Li2ScYS4 (C2/m)

Li2ScYS4 was derived from Li2ScBiS4 (C2/m; itself made from LiScS2 by substitution) by replacing Bi by Y.

How was it computed?
We optimised the atoms and lattice with plane-wave r2SCAN in VASP, keeping the symmetry. We then ran G0W0@PBE (VASP) on the result. For comparison we relaxed it with PBE (ABINIT).

Computing times, on virtual CPUs of a shared server
Method | k-points | One run
r2SCAN (VASP) | 7×7×4 | not given
r2SCAN (GPAW) | 7×7×4 | 5.6 min on 8 CPUs
PBE (ABINIT) | 7×7×4 | not given
MS2 (GPAW) | 7×7×4 | 6.9 min on 8 CPUs
HSE06 (VASP) | 4×4×2 | not given
G0W0@PBE (VASP) | 3×3×2 | not given
One run is the wall time to compute the 8-atom cell from scratch, at fixed geometry with those k-points, plus any analysis of its bands, orbitals and charges, which differs between methods.

The G0W0@PBE k-mesh misses a band edge, which was reached by a step of 0.17 eV along the r2SCAN bands. The formation energy's elemental references include the S8 molecule. In r2SCAN, the valence edge lies off the points of symmetry and was only roughly located, which at times puts the hole mass 10% or more off.

Where are the atoms?
data_Li2ScYS4
_symmetry_space_group_name_H-M 'C2/m'
_symmetry_Int_Tables_number 12
_cell_length_a 12.398
_cell_length_b 3.796
_cell_length_c 6.598
_cell_angle_alpha 90
_cell_angle_beta 99.99
_cell_angle_gamma 90
loop_
_atom_site_label
_atom_site_fract_x
_atom_site_fract_y
_atom_site_fract_z
Li1 0.2463 0 0.2409
S1 0.8792 0 0.1163
S2 0.6249 0 0.3615
Sc1 0 0.5 0
Y1 0 0 0.5

Li has 6 S at 2.59 to 2.82 Å; Y has 6 S at 2.71 Å; Sc has 6 S at 2.61 Å.

What is known of its stability?
At 0 K, the machine-learned potential MACE-MPA-0 finds no imaginary vibration in a supercell of 64 atoms.

What does the calculation predict?
Band gap (eV): r2SCAN gives 2.07, G0W0@PBE gives 3.19, PBE gives 1.71
Formation energy (eV/atom): r2SCAN gives −2.087, PBE gives −1.828
Volume per atom (Å³): r2SCAN gives 19.11, PBE gives 19.29
Harmonic-mean hole mass (m_e): r2SCAN gives 0.83, PBE gives 0.74

In r2SCAN the gap is indirect; the valence edge is mainly S p; the conduction edge is mainly Sc d and Y d.